Computed properties of Au3InSb (P2/m)

Au3InSb was derived from Au3InBi (P2/m; itself made from Au3In2 by substitution) by replacing Bi by Sb.

Structure relaxed by PBEsol in the program VASP.

Computing times, on virtual CPUs of a shared server
Method | k-points | One run
PBEsol (VASP) | 5×7×4 | 2.8 min on 2 CPUs
One run is the wall time to compute the 10-atom cell from scratch, at fixed geometry with those k-points, plus any analysis of its bands, orbitals and charges, which differs between methods.

A machine-learned potential finds that this structure, once disturbed, distorts and gains at least 19 meV per atom. The density of states is a broadened average over interpolated bands, and can be 20% or more from the value at the Fermi level itself.

The crystal is monoclinic (P2/m). Its primitive cell in fractional coordinates:
a, b, c = 5.882, 4.8, 7.644 Å; α, β, γ = 90°, 92.15°, 90°
In 0.6811 0.5 0.1853
In 0.3189 0.5 0.8147
Au 0.1934 0.5 0.1547
Au 0.8066 0.5 0.8453
Au 0 0 0
Au 0.1958 0 0.6609
Au 0.8042 0 0.3391
Au 0 0.5 0.5
Sb 0.6914 0 0.6877
Sb 0.3086 0 0.3123

Formation energy (eV/atom): PBEsol gives −0.070
Volume per atom (Å³): PBEsol gives 21.57
Density of states at E_F (states/eV per atom): PBEsol gives 0.35

It has no band gap in PBEsol. Local-orbital PBE in the program SIESTA disagrees on the volume per atom, giving 23.19 Å³. The machine-learned potential PET-MAD-S 1.6 has no result, as it relaxes the parent to another structure.